Relaxed structures: TaNb2WC2

The W and Nb atoms of TaNb2WC2 were arranged in different patterns on the sites that they share. All patterns used one cell of 12 atoms with 6 of these sites, and the atoms and the lattice relaxed.

TaNb2WC2 (P3m1), P3m1 order with 40% unlike pairs, relaxed in PBE (GPAW):
{"group": "P3m1", "cell": {"a": 3.114, "c": 9.756}, "sites": [["C", "1b", "1/3", "2/3", 0.0062], ["C", "1b", "1/3", "2/3", 0.4971], ["Nb", "1c", "2/3", "1/3", 0.3689], ["Nb", "1c", "2/3", "1/3", 0.8788], ["Ta", "1a", 0, 0, 0.6246], ["W", "1a", 0, 0, 0.1245]]}

TaNb2WC2 (P3m1), P3m1 order with 30% unlike pairs, relaxed in PBE (GPAW):
{"group": "P3m1", "cell": {"a": 3.115, "c": 19.518}, "sites": [["C", "1b", "1/3", "2/3", 0.0049], ["C", "1b", "1/3", "2/3", 0.2504], ["C", "1b", "1/3", "2/3", 0.4947], ["C", "1b", "1/3", "2/3", 0.7503], ["Nb", "1a", 0, 0, 0.5582], ["Nb", "1c", "2/3", "1/3", 0.1863], ["Nb", "1c", "2/3", "1/3", 0.6862], ["Nb", "1c", "2/3", "1/3", 0.9413], ["Ta", "1a", 0, 0, 0.314], ["Ta", "1a", 0, 0, 0.8142], ["W", "1a", 0, 0, 0.0641], ["W", "1c", "2/3", "1/3", 0.4354]]}

TaNb2WC2 (P3m1), P3m1 order with 20% unlike pairs, relaxed in PBE (GPAW):
{"group": "P3m1", "cell": {"a": 3.116, "c": 9.753}, "sites": [["C", "1c", "2/3", "1/3", 0.007], ["C", "1c", "2/3", "1/3", 0.4958], ["Nb", "1a", 0, 0, 0.6238], ["Nb", "1b", "1/3", "2/3", 0.8798], ["Ta", "1b", "1/3", "2/3", 0.3682], ["W", "1a", 0, 0, 0.1254]]}

TaNb2WC2 (P3m1), P3m1 order with 10% unlike pairs, relaxed in PBE (GPAW):
{"group": "P3m1", "cell": {"a": 3.115, "c": 19.544}, "sites": [["C", "1b", "1/3", "2/3", 0.0068], ["C", "1b", "1/3", "2/3", 0.2431], ["C", "1b", "1/3", "2/3", 0.4972], ["C", "1b", "1/3", "2/3", 0.7529], ["Nb", "1a", 0, 0, 0.5607], ["Nb", "1c", "2/3", "1/3", 0.4334], ["Nb", "1c", "2/3", "1/3", 0.6889], ["Nb", "1c", "2/3", "1/3", 0.9439], ["Ta", "1a", 0, 0, 0.3065], ["Ta", "1a", 0, 0, 0.8168], ["W", "1a", 0, 0, 0.0664], ["W", "1c", "2/3", "1/3", 0.1832]]}
